Relaxed structures: HfZrSnSe6

One point defect at a time was put into HfZrSnSe6: Se vacancy (site 5 of 6); Sn vacancy. The perfect cell has 36 atoms. Its lattice was held, and the atoms relaxed.

HfZrSnSe6 (P3m1), relaxed in r2SCAN+D3(BJ) (VASP):
{"group": "P3m1", "cell": {"a": 3.785, "c": 18.607}, "sites": [["Hf", "1a", 0, 0, 0.3323], ["Se", "1b", "1/3", "2/3", 0.2498], ["Se", "1b", "1/3", "2/3", 0.5818], ["Se", "1b", "1/3", "2/3", 0.9164], ["Se", "1c", "2/3", "1/3", 0.0848], ["Se", "1c", "2/3", "1/3", 0.4148], ["Se", "1c", "2/3", "1/3", 0.7524], ["Sn", "1a", 0, 0, 0.6671], ["Zr", "1a", 0, 0, 0.0006]]}

HfZrSnSe6 (P3m1), relaxed in PBE+D3(BJ) (VASP):
{"group": "P3m1", "cell": {"a": 3.766, "c": 18.218}, "sites": [["Hf", "1a", 0, 0, 0.6679], ["Se", "1b", "1/3", "2/3", 0.244], ["Se", "1b", "1/3", "2/3", 0.5821], ["Se", "1b", "1/3", "2/3", 0.9125], ["Se", "1c", "2/3", "1/3", 0.0866], ["Se", "1c", "2/3", "1/3", 0.4214], ["Se", "1c", "2/3", "1/3", 0.7535], ["Sn", "1a", 0, 0, 0.3327], ["Zr", "1a", 0, 0, 0.9994]]}

A neutral Se vacancy (site 5 of 6) in HfZrSnSe6 (P3m1), 36-atom cell, spin-polarized, relaxed in r2SCAN+D3(BJ) (VASP):
{"group": "P3m1", "cell": {"a": 7.569, "c": 18.607}, "sites": [["Hf", "1a", 0, 0, 0.3312], ["Hf", "3d", 0.5001, 0.0001, 0.3324], ["Se", "1b", "1/3", "2/3", 0.4149], ["Se", "1b", "1/3", "2/3", 0.7531], ["Se", "1c", "2/3", "1/3", 0.2499], ["Se", "1c", "2/3", "1/3", 0.5824], ["Se", "1c", "2/3", "1/3", 0.9132], ["Se", "3d", 0.1669, 0.3338, 0.5823], ["Se", "3d", 0.1674, 0.3347, 0.2492], ["Se", "3d", 0.1678, 0.3357, 0.9172], ["Se", "3d", 0.3322, 0.1661, 0.4144], ["Se", "3d", 0.3333, 0.1666, 0.7531], ["Se", "3d", 0.3364, 0.1682, 0.085], ["Sn", "1a", 0, 0, 0.6674], ["Sn", "3d", 0.0001, 0.5, 0.6678], ["Zr", "1a", 0, 0, 0.0004], ["Zr", "3d", 0.5042, 0.0084, 0.9985]]}

A neutral Se vacancy (site 5 of 6) in HfZrSnSe6 (P3m1), 36-atom cell, spin-polarized, relaxed in PBE+D3(BJ) (VASP):
{"group": "P3m1", "cell": {"a": 7.532, "c": 18.218}, "sites": [["Hf", "1c", "2/3", "1/3", 0.3309], ["Hf", "3d", 0.1668, 0.3335, 0.3326], ["Se", "1a", 0, 0, 0.4183], ["Se", "1a", 0, 0, 0.7571], ["Se", "1b", "1/3", "2/3", 0.2469], ["Se", "1b", "1/3", "2/3", 0.5795], ["Se", "1b", "1/3", "2/3", 0.9098], ["Se", "3d", 0.0036, 0.5018, 0.0875], ["Se", "3d", 0.3294, 0.1647, 0.9142], ["Se", "3d", 0.3314, 0.1657, 0.246], ["Se", "3d", 0.3334, 0.1667, 0.5794], ["Se", "3d", 0.5004, 0.0009, 0.7571], ["Se", "3d", 0.5007, 0.0014, 0.4176], ["Sn", "1c", "2/3", "1/3", 0.6678], ["Sn", "3d", 0.1666, 0.3332, 0.6683], ["Zr", "1c", "2/3", "1/3", 0.9997], ["Zr", "3d", 0.1719, 0.3437, 0.9982]]}

A neutral Sn vacancy in HfZrSnSe6 (P3m1), 36-atom cell, spin-polarized, relaxed in r2SCAN+D3(BJ) (VASP):
{"group": "P3m1", "cell": {"a": 7.569, "c": 18.607}, "sites": [["Hf", "1b", "1/3", "2/3", 0.3336], ["Hf", "3d", 0.3332, 0.1666, 0.334], ["Se", "1a", 0, 0, 0.2513], ["Se", "1a", 0, 0, 0.5811], ["Se", "1a", 0, 0, 0.9141], ["Se", "1c", "2/3", "1/3", 0.0832], ["Se", "1c", "2/3", "1/3", 0.4169], ["Se", "1c", "2/3", "1/3", 0.7532], ["Se", "3d", 0.0007, 0.5003, 0.9149], ["Se", "3d", 0.0069, 0.5034, 0.5858], ["Se", "3d", 0.1663, 0.3325, 0.0835], ["Se", "3d", 0.1669, 0.3339, 0.4163], ["Se", "3d", 0.1703, 0.3406, 0.7485], ["Se", "3d", 0.5003, 0.0006, 0.2511], ["Sn", "3d", 0.3334, 0.1667, 0.6671], ["Zr", "1b", "1/3", "2/3", 0.9994], ["Zr", "3d", 0.3335, 0.1667, 0.9989]]}

A neutral Sn vacancy in HfZrSnSe6 (P3m1), 36-atom cell, spin-polarized, relaxed in PBE+D3(BJ) (VASP) (doubtful):
{"group": "P3m1", "cell": {"a": 7.532, "c": 18.218}, "sites": [["Hf", "1a", 0, 0, 0.3326], ["Hf", "3d", 0.0004, 0.5002, 0.3333], ["Se", "1b", "1/3", "2/3", 0.0869], ["Se", "1b", "1/3", "2/3", 0.4192], ["Se", "1b", "1/3", "2/3", 0.7562], ["Se", "1c", "2/3", "1/3", 0.2474], ["Se", "1c", "2/3", "1/3", 0.5766], ["Se", "1c", "2/3", "1/3", 0.9125], ["Se", "3d", 0.1592, 0.3183, 0.5813], ["Se", "3d", 0.1663, 0.3325, 0.9128], ["Se", "3d", 0.1669, 0.3338, 0.247], ["Se", "3d", 0.3284, 0.1642, 0.754], ["Se", "3d", 0.3325, 0.1662, 0.4187], ["Se", "3d", 0.3338, 0.1669, 0.0872], ["Sn", "3d", 0.5, 0.0001, 0.6663], ["Zr", "1a", 0, 0, 0.0003], ["Zr", "3d", 0.5002, 0.0003, 0.9997]]}
